Trigonal HfZr2C2 from first principles

HfZr2C2 was derived from HfTi2C2 (P3m1; itself made from Ti3C2 by substitution) by replacing Ti by Zr.

The geometry is from PBEsol (GPAW, 550 eV cutoff) under symmetry constraints. Values from the machine-learned potential PET-OMat-S follow a separate relaxation.

Computing times, on virtual CPUs of a shared Intel Xeon server
Method | k-points | One run
PBEsol (GPAW) | 12×12×2 | 76 s on 8 CPUs
r2SCAN (VASP) | 12×12×2 | not given
r2SCAN-L (VASP) | 12×12×2 | not given
PET-OMat-S | n/a | under 1 s on 1 CPU
One run is the wall time to compute the 10-atom cell from scratch, at fixed geometry with those k-points, plus any analysis of its bands, orbitals and charges, which differs between methods.

A machine-learned potential finds that this structure, once disturbed, distorts and gains at least 36 meV per atom. The formation energy's elemental references include diamond-cubic C. The density of states is a broadened average over interpolated bands, and can be 20% or more from the value at the Fermi level itself.

The crystal is trigonal (P3m1). Its primitive cell in JSON:
{"lattice_angstrom": [[3.2793, 0.0, 0.0], [-1.6396, 2.8399, 0.0], [0.0, 0.0, 16.3369]], "species": ["C", "C", "C", "C", "Zr", "Zr", "Zr", "Zr", "Hf", "Hf"], "fractional": [[0.0, 0.0, 0.9145], [0.6667, 0.3333, 0.4153], [0.0, 0.0, 0.5832], [0.6667, 0.3333, 0.0861], [0.6667, 0.3333, 0.8431], [0.0, 0.0, 0.1574], [0.6667, 0.3333, 0.6554], [0.3333, 0.6667, 0.0003], [0.0, 0.0, 0.3449], [0.3333, 0.6667, 0.4998]]}

At 0 K, PET-OMat-S finds it unstable, with imaginary vibration at the zone centre (down to 30i cm⁻¹).

Formation energy (eV/atom): PBEsol gives −0.786, PET-OMat-S gives −0.766
Volume per atom (Å³): PBEsol gives 15.21, PET-OMat-S gives 15.75
Density of states at E_F (states/eV per atom): PBEsol gives 0.25

It has no band gap in PBEsol, and the states at the Fermi level are mainly Zr d and Hf d.